Relaxed structures: Nb6VAl

In Nb6VAl, every V atom was replaced by Ta or W. Each began in the structure of Nb6VAl, and the atoms and the lattice relaxed within its symmetry.

Nb6VAl (Cmmm), relaxed in r2SCAN (our DFT code):
{"group": "Cmmm", "cell": {"a": 6.627, "b": 9.143, "c": 4.532}, "sites": [["Al", "2b", 0, 0.5, 0], ["Nb", "4e", 0.25, 0.25, 0], ["Nb", "4h", 0.229, 0, 0.5], ["Nb", "4j", 0, 0.2595, 0.5], ["V", "2a", 0, 0, 0]]}

Nb6VAl (Cmmm), relaxed in PBEsol (our DFT code):
{"group": "Cmmm", "cell": {"a": 6.56, "b": 9.06, "c": 4.501}, "sites": [["Al", "2b", 0, 0.5, 0], ["Nb", "4e", 0.25, 0.25, 0], ["Nb", "4h", 0.2292, 0, 0.5], ["Nb", "4j", 0, 0.2593, 0.5], ["V", "2a", 0, 0, 0]]}

Nb6VAl (Cmmm), relaxed in AM05 (VASP):
{"group": "Cmmm", "cell": {"a": 6.545, "b": 9.048, "c": 4.497}, "sites": [["Al", "2b", 0, 0.5, 0], ["Nb", "4e", 0.25, 0.25, 0], ["Nb", "4h", 0.2295, 0, 0.5], ["Nb", "4j", 0, 0.2591, 0.5], ["V", "2a", 0, 0, 0]]}

Nb6VAl (Cmmm), relaxed in r2SCAN+SOC (our DFT code):
{"group": "Cmmm", "cell": {"a": 6.625, "b": 9.146, "c": 4.533}, "sites": [["Al", "2b", 0, 0.5, 0], ["Nb", "4e", 0.25, 0.25, 0], ["Nb", "4h", 0.2291, 0, 0.5], ["Nb", "4j", 0, 0.2594, 0.5], ["V", "2a", 0, 0, 0]]}

Nb6VAl (Cmmm), relaxed in TM (VASP):
{"group": "Cmmm", "cell": {"a": 6.595, "b": 9.093, "c": 4.531}, "sites": [["Al", "2b", 0, 0.5, 0], ["Nb", "4e", 0.25, 0.25, 0], ["Nb", "4h", 0.2308, 0, 0.5], ["Nb", "4j", 0, 0.2587, 0.5], ["V", "2a", 0, 0, 0]]}

Nb6VAl (Cmmm), relaxed in HSE06 (our DFT code):
{"group": "Cmmm", "cell": {"a": 6.605, "b": 9.233, "c": 4.461}, "sites": [["Al", "2b", 0, 0.5, 0], ["Nb", "4e", 0.25, 0.25, 0], ["Nb", "4h", 0.2235, 0, 0.5], ["Nb", "4j", 0, 0.2611, 0.5], ["V", "2a", 0, 0, 0]]}

Nb6TaAl (Cmmm), relaxed in PBEsol (our DFT code):
{"group": "Cmmm", "cell": {"a": 6.552, "b": 9.192, "c": 4.592}, "sites": [["Al", "2b", 0, 0.5, 0], ["Nb", "4e", 0.25, 0.25, 0], ["Nb", "4h", 0.2377, 0, 0.5], ["Nb", "4j", 0, 0.258, 0.5], ["Ta", "2a", 0, 0, 0]]}

Nb6WAl (Cmmm), relaxed in PBEsol (our DFT code):
{"group": "Cmmm", "cell": {"a": 6.555, "b": 9.126, "c": 4.548}, "sites": [["Al", "2b", 0, 0.5, 0], ["Nb", "4e", 0.25, 0.25, 0], ["Nb", "4h", 0.2335, 0, 0.5], ["Nb", "4j", 0, 0.2598, 0.5], ["W", "2a", 0, 0, 0]]}

Nb6WAl (Cmmm), relaxed in AM05 (VASP):
{"group": "Cmmm", "cell": {"a": 6.541, "b": 9.113, "c": 4.543}, "sites": [["Al", "2b", 0, 0.5, 0], ["Nb", "4e", 0.25, 0.25, 0], ["Nb", "4h", 0.2338, 0, 0.5], ["Nb", "4j", 0, 0.2596, 0.5], ["W", "2a", 0, 0, 0]]}

Nb6WAl (Cmmm), relaxed in r2SCAN+SOC (our DFT code):
{"group": "Cmmm", "cell": {"a": 6.604, "b": 9.212, "c": 4.582}, "sites": [["Al", "2b", 0, 0.5, 0], ["Nb", "4e", 0.25, 0.25, 0], ["Nb", "4h", 0.2336, 0, 0.5], ["Nb", "4j", 0, 0.2599, 0.5], ["W", "2a", 0, 0, 0]]}

Nb6WAl (Cmmm), relaxed in TM (VASP):
{"group": "Cmmm", "cell": {"a": 6.577, "b": 9.174, "c": 4.572}, "sites": [["Al", "2b", 0, 0.5, 0], ["Nb", "4e", 0.25, 0.25, 0], ["Nb", "4h", 0.235, 0, 0.5], ["Nb", "4j", 0, 0.259, 0.5], ["W", "2a", 0, 0, 0]]}

Nb6WAl (Cmmm), relaxed in HSE06 (our DFT code):
{"group": "Cmmm", "cell": {"a": 6.569, "b": 9.209, "c": 4.558}, "sites": [["Al", "2b", 0, 0.5, 0], ["Nb", "4e", 0.25, 0.25, 0], ["Nb", "4h", 0.2334, 0, 0.5], ["Nb", "4j", 0, 0.2594, 0.5], ["W", "2a", 0, 0, 0]]}
